Relaxed structures: TiFeSi

One point defect at a time was put into TiFeSi: Ti vacancy; Si-on-Ti antisite; Fe vacancy. The perfect cell has 27 atoms. Its lattice was held, and the atoms relaxed.

TiFeSi (P-62m), spin-polarized, relaxed in r2SCAN:
{"group": "P-62m", "cell": {"a": 6.413, "c": 3.292}, "sites": [["Fe", "3f", 0, 0.7434, 0], ["Si", "1b", 0, 0, 0.5], ["Si", "2c", "1/3", "2/3", 0], ["Ti", "3g", 0, 0.4075, 0.5]]}

TiFeSi (P-62m), spin-polarized, relaxed in r2SCAN+rVV10:
{"group": "P-62m", "cell": {"a": 6.398, "c": 3.278}, "sites": [["Fe", "3f", 0, 0.7435, 0], ["Si", "1b", 0, 0, 0.5], ["Si", "2c", "1/3", "2/3", 0], ["Ti", "3g", 0, 0.4072, 0.5]]}

A neutral Ti vacancy in TiFeSi (P-62m), 27-atom cell, spin-polarized, relaxed in r2SCAN:
26
Lattice="-3.2066 5.5541 3.2916 -3.2066 -5.5541 3.2916 6.4133 0 3.2916" pbc="T T T"
Fe -1.567 0 1.65
Ti -1.295 -2.289 3.309
Si 0.127 0 3.302
Ti -1.295 2.289 3.309
Si 3.219 -1.717 4.755
Si 3.219 1.717 4.755
Fe -2.438 -4.09 4.889
Si -3.206 -1.802 4.947
Fe -1.591 0 4.926
Si -3.206 1.802 4.947
Fe -2.438 4.09 4.889
Fe 0.816 -1.484 4.971
Fe 0.816 1.484 4.971
Si -0.084 -3.846 5.142
Si -0.084 3.846 5.142
Ti 1.984 -3.21 6.523
Ti 1.984 3.21 6.523
Ti -3.832 0 6.631
Si 0.02 0 6.596
Ti 2.641 0 6.553
Ti -1.397 -2.212 6.653
Ti -1.397 2.212 6.653
Fe 0.812 -1.478 8.213
Fe -1.643 0 8.194
Fe 0.812 1.478 8.213
Si -0.007 0 9.824

A neutral Ti vacancy in TiFeSi (P-62m), 27-atom cell, spin-polarized, relaxed in PBEsol:
26
Lattice="-3.1707 5.4919 3.2604 -3.1707 -5.4919 3.2604 6.3415 0 3.2604" pbc="T T T"
Fe -1.517 0 1.752
Si 6.271 0 3.236
Ti -1.266 -2.209 3.255
Si 0.274 0 3.266
Ti -1.266 2.209 3.255
Si 3.177 -1.667 4.691
Si 3.177 1.667 4.691
Fe -2.408 -4.083 4.79
Fe -1.551 0 4.8
Fe -2.408 4.083 4.79
Si -3.164 -1.805 4.893
Si -3.164 1.805 4.893
Fe 0.769 -1.43 4.981
Fe 0.769 1.43 4.981
Si -0.092 -3.799 5.093
Si -0.092 3.799 5.093
Ti 1.956 -3.166 6.46
Ti -3.785 0 6.542
Si -0.028 0 6.538
Ti 2.598 0 6.501
Ti 1.956 3.166 6.46
Ti -1.38 -2.213 6.588
Ti -1.38 2.213 6.588
Fe -1.605 0 8.12
Fe 0.787 -1.396 8.155
Fe 0.787 1.396 8.155

A neutral Si-on-Ti antisite in TiFeSi (P-62m), 27-atom cell, spin-polarized, relaxed in r2SCAN (doubtful):
27
Lattice="-3.2066 5.5541 3.2916 -3.2066 -5.5541 3.2916 6.4133 0 3.2916" pbc="T T T"
Si 0.085 0 0.055
Fe 0.857 -1.426 1.774
Fe 0.857 1.426 1.774
Si -0.34 0 3.186
Ti -1.341 -2.328 3.3
Si 2.226 0 3.323
Ti -1.341 2.328 3.3
Fe 4.619 0 4.583
Si 3.24 -1.847 4.819
Fe 0.853 -1.368 4.801
Fe 0.853 1.368 4.801
Si 3.24 1.847 4.819
Si 0.02 -3.654 5.025
Si -3.185 -1.806 4.973
Si -3.185 1.806 4.973
Si 0.02 3.654 5.025
Fe -1.6 0 5.084
Ti 2.733 0 6.53
Ti 2.004 -3.216 6.563
Ti -1.31 -2.165 6.616
Si 0.129 0 6.573
Ti -1.31 2.165 6.616
Ti 2.004 3.216 6.563
Ti -3.786 0 6.692
Fe 0.861 -1.407 8.248
Fe 0.861 1.407 8.248
Fe -1.65 0 8.341

A neutral Si-on-Ti antisite in TiFeSi (P-62m), 27-atom cell, spin-polarized, relaxed in PBEsol:
27
Lattice="-3.1707 5.4919 3.2604 -3.1707 -5.4919 3.2604 6.3415 0 3.2604" pbc="T T T"
Fe 0.812 -1.377 1.807
Fe 0.812 1.377 1.807
Si -0.451 0 3.199
Ti -1.334 -2.349 3.283
Si 2.142 0 3.335
Ti -1.334 2.349 3.283
Fe 4.592 0 4.518
Si 3.209 -1.82 4.743
Fe 0.809 -1.367 4.729
Fe 0.809 1.367 4.729
Si 3.209 1.82 4.743
Si -3.156 -1.801 4.931
Si -3.156 1.801 4.931
Si 0.017 -3.677 5.016
Si 0.017 3.677 5.016
Fe -1.604 0 5.122
Ti 1.993 -3.188 6.476
Si 0.194 0 6.487
Ti 2.794 0 6.472
Ti 1.993 3.188 6.476
Ti -1.294 -2.132 6.558
Si -6.244 0 6.55
Ti -3.711 0 6.618
Ti -1.294 2.132 6.558
Fe -1.522 0 8.131
Fe 0.849 -1.384 8.154
Fe 0.849 1.384 8.154

A neutral Fe vacancy in TiFeSi (P-62m), 27-atom cell, spin-polarized, relaxed in r2SCAN:
26
Lattice="-3.2066 5.5541 3.2916 -3.2066 -5.5541 3.2916 6.4133 0 3.2916" pbc="T T T"
Ti -1.29 -2.238 3.295
Si 0.034 0 3.301
Ti 2.664 0 3.301
Ti -1.29 2.238 3.295
Fe -2.372 -4.148 4.91
Si 0.009 -3.704 4.924
Si -3.193 -1.851 4.94
Fe -1.659 0 4.909
Si -3.193 1.851 4.94
Si 0.009 3.704 4.924
Fe -2.372 4.148 4.91
Si 3.224 -1.853 4.951
Fe 0.853 -1.421 4.952
Fe 4.768 0 4.968
Fe 0.853 1.421 4.952
Si 3.224 1.853 4.951
Ti 1.896 -3.26 6.593
Ti -1.299 -2.295 6.572
Ti -3.848 0 6.574
Si -0.101 0 6.637
Ti 2.591 0 6.588
Ti -1.299 2.295 6.572
Ti 1.896 3.26 6.593
Fe 0.827 -1.421 8.238
Fe 0.827 1.421 8.238
Si -0.133 0 9.797

A neutral Fe vacancy in TiFeSi (P-62m), 27-atom cell, spin-polarized, relaxed in PBEsol:
26
Lattice="-3.1707 5.4919 3.2604 -3.1707 -5.4919 3.2604 6.3415 0 3.2604" pbc="T T T"
Fe -1.538 0 1.669
Ti -1.206 -2.175 3.221
Ti -1.206 2.175 3.221
Si 0.211 0 3.254
Ti 2.72 0 3.254
Fe -2.367 -4.148 4.672
Fe -2.367 4.148 4.672
Fe -1.538 0 4.836
Si -0.019 -3.64 4.858
Si -3.1 -1.839 4.851
Si -3.1 1.839 4.851
Si -0.019 3.64 4.858
Si 3.162 -1.8 4.957
Si 3.162 1.8 4.957
Fe 0.776 -1.327 5.119
Fe 0.776 1.327 5.119
Ti -1.332 -2.384 6.522
Ti -3.78 0 6.473
Ti -1.332 2.384 6.522
Ti 1.828 -3.223 6.555
Ti 2.47 0 6.571
Ti 1.828 3.223 6.555
Si -0.278 0 6.746
Fe 0.85 -1.421 8.149
Fe 0.85 1.421 8.149
Si -0.182 0 9.585

A neutral Fe vacancy in TiFeSi (P-62m), 27-atom cell, spin-polarized, relaxed in r2SCAN+rVV10:
26
Lattice="-3.1991 5.541 3.2785 -3.1991 -5.541 3.2785 6.3982 0 3.2785" pbc="T T T"
Ti -1.286 -2.232 3.281
Si 0.036 0 3.284
Ti 2.656 0 3.286
Ti -1.286 2.232 3.281
Fe -2.368 -4.135 4.89
Si 0.011 -3.697 4.905
Si -3.184 -1.845 4.919
Si 3.217 -1.846 4.932
Fe 0.848 -1.416 4.936
Fe -1.65 0 4.887
Fe 4.758 0 4.947
Fe 0.848 1.416 4.936
Si -3.184 1.845 4.919
Si 3.217 1.846 4.932
Si 0.011 3.697 4.905
Fe -2.368 4.135 4.89
Ti -1.296 -2.292 6.545
Ti -3.836 0 6.549
Ti -1.296 2.292 6.545
Ti 1.894 -3.253 6.568
Si -0.11 0 6.619
Ti 2.576 0 6.562
Ti 1.894 3.253 6.568
Fe 0.827 -1.417 8.204
Fe 0.827 1.417 8.204
Si -0.131 0 9.758
